Relaxed structures: YGaAl2N4

One point defect at a time was put into YGaAl2N4: Ga-on-Al antisite; Y vacancy. The perfect cell has 32 atoms. Its lattice was held, and the atoms relaxed.

A neutral Ga-on-Al antisite in YGaAl2N4 (P-42m), 32-atom cell, relaxed in PBEsol (ABINIT):
{"group": "I222", "cell": {"a": 9.213, "b": 9.213, "c": 9.374}, "sites": [["Al", "2a", 0, 0, 0], ["Al", "2b", 0, 0.5, 0.5], ["Al", "2c", 0, 0, 0.5], ["Al", "8k", 0.249, 0.2517, 0.5003], ["Ga", "2d", 0, 0.5, 0], ["Ga", "8k", 0.0004, 0.2483, 0.2513], ["N", "8k", 0.1158, 0.3669, 0.389], ["N", "8k", 0.1168, 0.1332, 0.6099], ["N", "8k", 0.1171, 0.1325, 0.1115], ["N", "8k", 0.1188, 0.3615, 0.8865], ["Y", "8k", 0.2494, 0.4994, 0.2493]]}

A neutral Ga-on-Al antisite in YGaAl2N4 (P-42m), 32-atom cell, relaxed in PBE (VASP):
{"group": "I222", "cell": {"a": 9.273, "b": 9.273, "c": 9.446}, "sites": [["Al", "2a", 0, 0, 0], ["Al", "2b", 0, 0.5, 0.5], ["Al", "2c", 0, 0, 0.5], ["Al", "8k", 0.2488, 0.2519, 0.5002], ["Ga", "2d", 0, 0.5, 0], ["Ga", "8k", 0.0003, 0.2482, 0.2515], ["N", "8k", 0.116, 0.3674, 0.3898], ["N", "8k", 0.1172, 0.1327, 0.609], ["N", "8k", 0.1175, 0.1321, 0.1107], ["N", "8k", 0.1199, 0.3612, 0.8864], ["Y", "8k", 0.2496, 0.4993, 0.2495]]}

A neutral Y vacancy in YGaAl2N4 (P-42m), 32-atom cell, spin-polarized, relaxed in PBEsol (ABINIT):
{"group": "I-42m", "cell": {"a": 9.213, "c": 9.374}, "sites": [["Al", "16j", 0.0054, 0.2473, 0.2527], ["Ga", "8i", 0.2463, 0.2463, 0.496], ["N", "8i", 0.1338, 0.1338, 0.6389], ["N", "8i", 0.1356, 0.1356, 0.1369], ["N", "16j", 0.1309, 0.3636, 0.8588], ["Y", "2a", 0, 0, 0], ["Y", "4c", 0, 0.5, 0]]}

A neutral Y vacancy in YGaAl2N4 (P-42m), 32-atom cell, spin-polarized, relaxed in PBE (VASP):
{"group": "I-42m", "cell": {"a": 9.273, "c": 9.446}, "sites": [["Al", "16j", 0.0054, 0.2475, 0.2524], ["Ga", "8i", 0.246, 0.246, 0.496], ["N", "8i", 0.1339, 0.1339, 0.6404], ["N", "8i", 0.135, 0.135, 0.1379], ["N", "16j", 0.1308, 0.3643, 0.8582], ["Y", "2a", 0, 0, 0], ["Y", "4c", 0, 0.5, 0]]}
